Computed properties of TaNbP2 (C2/m)

This crystal was modelled from TaNbN2 (C2/m; itself made from NbN by substitution) by replacing N by P.

How was it computed?
VASP relaxed the cell in PBE, with PBE PAW potentials (P, Nb_sv, Ta_pv), a 520 eV cutoff, Gaussian smearing of 0.1 eV. A copy was also relaxed with the machine-learned potential MACE-MPA-0.

Computing times, on virtual CPUs of a shared server
Method | k-points | One run
PBE (VASP) | 12×12×7 | 3.1 min on 8 CPUs
rSCAN (VASP) | 12×12×7 | 6.8 min on 12 CPUs
MACE-MPA-0 | n/a | under 1 s on 1 CPU
One run is the wall time to compute the 8-atom cell from scratch, at fixed geometry with those k-points, plus any analysis of its bands, orbitals and charges, which differs between methods.

A machine-learned potential finds that this structure, once disturbed, distorts and gains at least 48 meV per atom. The density of states is a broadened average over interpolated bands, and can be 20% or more from the value at the Fermi level itself. The formation energy's elemental references include orthorhombic P.

Where are the atoms?
The crystal is monoclinic (C2/m). Its primitive cell in POSCAR format:
TaNbP2
1.0
6.0077 -1.7451 0.15
6.0077 1.7451 0.15
-0.8169 0 6.3154
P Nb Ta
4 2 2
Direct
0.7367 0.7367 0.7083
0 0 0.5
0.2633 0.2633 0.2917
0.5 0.5 0
0.8542 0.8542 0.0878
0.1458 0.1458 0.9122
0.3813 0.3813 0.6766
0.6187 0.6187 0.3234

What does the calculation predict?
Formation energy (eV/atom): PBE gives −0.575, MACE-MPA-0 gives −0.621
Volume per atom (Å³): PBE gives 16.61, MACE-MPA-0 gives 16.28
Bulk modulus (GPa): MACE-MPA-0 gives 147
Density of states at E_F (states/eV per atom): PBE gives 0.62

It has no band gap in PBE, and the states at the Fermi level are mainly Nb d and Ta d.

What is known of its stability?
At 0 K, MACE-MPA-0 finds it unstable, with imaginary vibration at the zone centre (down to 86i cm⁻¹).